Relaxed structures: CaGa2SiN4

In CaGa2SiN4, every Ca atom was replaced by Sr or Ba. Each began in the structure of CaGa2SiN4, and the atoms and the lattice relaxed within its symmetry.

CaGa2SiN4 (I-42m), relaxed in PBEsol (VASP):
{"group": "I-42m", "cell": {"a": 4.917, "c": 7.712}, "sites": [["Ca", "2a", 0, 0, 0], ["Ga", "4d", 0, 0.5, 0.25], ["N", "8i", 0.2039, 0.2039, 0.6321], ["Si", "2b", 0, 0, 0.5]]}

SrGa2SiN4 (I-42m), relaxed in PBEsol (VASP):
{"group": "I-42m", "cell": {"a": 5.094, "c": 7.438}, "sites": [["Ga", "4d", 0, 0.5, 0.25], ["N", "8i", 0.1946, 0.1946, 0.6406], ["Si", "2b", 0, 0, 0.5], ["Sr", "2a", 0, 0, 0]]}

BaGa2SiN4 (I-42m), relaxed in PBEsol (VASP):
{"group": "I-42m", "cell": {"a": 5.143, "c": 7.748}, "sites": [["Ba", "2a", 0, 0, 0], ["Ga", "4d", 0, 0.5, 0.25], ["N", "8i", 0.1879, 0.1879, 0.6434], ["Si", "2b", 0, 0, 0.5]]}

SrGa2SiN4 (I-42m), held on the lattice of CaGa2SiN4, relaxed in r2SCAN (VASP):
{"group": "I-42m", "cell": {"a": 4.93, "c": 7.718}, "sites": [["Ga", "4d", 0, 0.5, 0.25], ["N", "8i", 0.1947, 0.1947, 0.6387], ["Si", "2b", 0, 0, 0.5], ["Sr", "2a", 0, 0, 0]]}

SrGa2SiN4 (I-42m), held on the lattice of CaGa2SiN4, relaxed in PBEsol (VASP):
{"group": "I-42m", "cell": {"a": 4.917, "c": 7.712}, "sites": [["Ga", "4d", 0, 0.5, 0.25], ["N", "8i", 0.1958, 0.1958, 0.6391], ["Si", "2b", 0, 0, 0.5], ["Sr", "2a", 0, 0, 0]]}
